TiNi3Si2 (P-6m2)

TiNi3Si2 was modelled from CoNi3Si2 (P-6m2; itself made from Ni2Si by substitution) by replacing Co by V, then replacing V by Ti.

How was it computed?
VASP relaxed the cell in r2SCAN, with PBE PAW potentials (Si, Ti_sv, Ni), a 500 eV cutoff, Gaussian smearing of 0.1 eV. A copy was also relaxed with PBEsol (VASP) and the machine-learned potential MACE-MPA-0.

Computing times, on virtual CPUs of a shared Intel Xeon server
Method | k-points | One run
r2SCAN (VASP) | 10×10×7 | not given
PBEsol (VASP) | 10×10×7 | not given
RPA@PBEsol (VASP) | n/a | not given
MACE-MPA-0 | n/a | under 1 s on 1 CPU
PBEsol+DMFT (w2dynamics) | 18×18×12 | 16 min on 8 CPUs
One run is the wall time to compute the 6-atom cell from scratch, at fixed geometry with those k-points, plus any analysis of its bands, orbitals and charges, which differs between methods. The RPA's time for a cell covers about twenty starts of its program, on the primitive cell and several k-meshes, which count as one run. DMFT's k-points and times are for primitive cells, which can have fewer atoms, and one run covers its bands and all the iterations of its loop.

A machine-learned potential finds that this structure, once disturbed, distorts and gains at least 218 meV per atom. r2SCAN tends to overstate a metal's moments. The density of states is a broadened average over interpolated bands, and can be 20% or more from the value at the Fermi level itself. The spins were started parallel, and another order may lie lower.

What does the calculation predict?
Formation energy (eV/atom): r2SCAN gives −0.267, PBEsol gives −0.365, MACE-MPA-0 gives −0.328
Spin moment per atom (μB): r2SCAN gives 0.11, PBEsol gives 0.05
Volume per atom (Å³): r2SCAN gives 12.06, PBEsol gives 11.92, MACE-MPA-0 gives 12.05
Density of states at E_F (states/eV per atom): r2SCAN gives 0.56, PBEsol gives 0.77

It has no band gap in r2SCAN, and the states at the Fermi level are mainly Ni d and Ti d. Dynamical mean-field theory (PBEsol+DMFT in w2dynamics; U = 8.5 eV and J = 0.93 eV on Ni d; U = 3.7 eV and J = 0.57 eV on Ti d) describes the paramagnet at 600 K. Such results depend on U and J. The paramagnet is a Fermi liquid. It has a mass enhancement of 1.3 and no large unscreened d moment.

What is known of its stability?
At 0 K, MACE-MPA-0 finds it unstable against strain. The RPA's numerical error is about 5 meV per atom in a crystal with a clear gap and 15 in one without (40 in a magnetic metal), or at times three times that, so it doesn't resolve smaller differences. Its formation energies count from magnetic elements whose own energies can be 0.1 to 0.2 eV per atom off. In RPA@PBEsol (VASP), at the r2SCAN geometry and so with some strain energy, this crystal's formation energy from the elements is −0.199 eV/atom.

Where are the atoms?
{"space_group": "P-6m2 (No. 187)", "abc_angstrom": [4.109, 4.109, 4.948], "angles": [90, 90, 120], "sites": [["Si", "1e", 0.6667, 0.3333, 0], ["Si", "1d", 0.3333, 0.6667, 0.5], ["Ti", "1f", 0.6667, 0.3333, 0.5], ["Ni", "1c", 0.3333, 0.6667, 0], ["Ni", "2g", 0, 0, 0.2482]]}